Relaxed structures: In4P2AsSb

One point defect at a time was put into strained In4P2AsSb: Sb-on-As antisite; In vacancy (next to 2 P and 2 Sb). The perfect cell has 32 atoms. Its lattice was held, and the atoms relaxed.

In4P2AsSb (P-4m2), under -0.75% of biaxial strain in the (001) plane, relaxed in PBEsol (VASP):
{"group": "P-4m2", "cell": {"a": 4.276, "c": 12.285}, "sites": [["As", "1c", 0.5, 0.5, 0.5], ["In", "2g", 0, 0.5, 0.1425], ["In", "2g", 0, 0.5, 0.6244], ["P", "2e", 0, 0, 0.259], ["Sb", "1b", 0.5, 0.5, 0]]}

In4P2AsSb (P-4m2), under -0.75% of biaxial strain in the (001) plane, relaxed in LAK (VASP):
{"group": "P-4m2", "cell": {"a": 4.276, "c": 12.767}, "sites": [["As", "1c", 0.5, 0.5, 0.5], ["In", "2g", 0, 0.5, 0.1423], ["In", "2g", 0, 0.5, 0.6243], ["P", "2e", 0, 0, 0.2591], ["Sb", "1b", 0.5, 0.5, 0]]}

A neutral Sb-on-As antisite in In4P2AsSb (P-4m2), under -0.75% of biaxial strain in the (001) plane, 32-atom cell, relaxed in PBEsol (VASP):
{"group": "I-4m2", "cell": {"a": 8.552, "c": 24.57}, "sites": [["As", "2d", 0, 0.5, 0.75], ["As", "4e", 0, 0, 0.2501], ["In", "8i", 0, 0.2396, 0.1842], ["In", "8i", 0, 0.2478, 0.428], ["In", "8i", 0, 0.251, 0.688], ["In", "8i", 0, 0.2537, 0.9306], ["P", "16j", 0.2469, 0.2528, 0.6284], ["Sb", "2a", 0, 0, 0], ["Sb", "2b", 0, 0, 0.5], ["Sb", "2c", 0, 0.5, 0.25], ["Sb", "4f", 0, 0.5, 0.0026]]}

A neutral In vacancy (next to 2 P and 2 Sb) in In4P2AsSb (P-4m2), under -0.75% of biaxial strain in the (001) plane, 32-atom cell, relaxed in PBEsol (VASP):
{"group": "Imm2", "cell": {"a": 8.552, "b": 8.552, "c": 24.57}, "sites": [["As", "4d", 0, 0.247, 0.5], ["As", "4d", 0, 0.2526, 0.9967], ["In", "2a", 0, 0, 0.0583], ["In", "2a", 0, 0, 0.5649], ["In", "2a", 0, 0, 0.8233], ["In", "2b", 0, 0.5, 0.0607], ["In", "2b", 0, 0.5, 0.3163], ["In", "2b", 0, 0.5, 0.561], ["In", "2b", 0, 0.5, 0.8315], ["In", "8e", 0.2282, 0.2457, 0.1804], ["In", "8e", 0.2469, 0.238, 0.4342], ["P", "4c", 0.2263, 0, 0.3704], ["P", "4c", 0.2442, 0.5, 0.1234], ["P", "4c", 0.246, 0.5, 0.3792], ["P", "4c", 0.2471, 0, 0.1193], ["Sb", "4d", 0, 0.1889, 0.2643], ["Sb", "4d", 0, 0.2591, 0.7491]]}

A neutral In vacancy (next to 2 P and 2 Sb) in In4P2AsSb (P-4m2), under -0.75% of biaxial strain in the (001) plane, 32-atom cell, relaxed in LAK (VASP):
{"group": "Imm2", "cell": {"a": 8.552, "b": 8.552, "c": 25.533}, "sites": [["As", "4d", 0, 0.2477, 0.4997], ["As", "4d", 0, 0.2511, 0.9982], ["In", "2a", 0, 0, 0.0592], ["In", "2a", 0, 0, 0.5632], ["In", "2a", 0, 0, 0.8245], ["In", "2b", 0, 0.5, 0.0604], ["In", "2b", 0, 0.5, 0.3194], ["In", "2b", 0, 0.5, 0.5603], ["In", "2b", 0, 0.5, 0.8316], ["In", "8e", 0.2333, 0.2473, 0.1785], ["In", "8e", 0.2486, 0.2374, 0.4355], ["P", "4c", 0.2309, 0, 0.3738], ["P", "4c", 0.246, 0.5, 0.1217], ["P", "4c", 0.2474, 0.5, 0.3804], ["P", "4c", 0.2491, 0, 0.1189], ["Sb", "4d", 0, 0.1954, 0.2597], ["Sb", "4d", 0, 0.258, 0.7496]]}
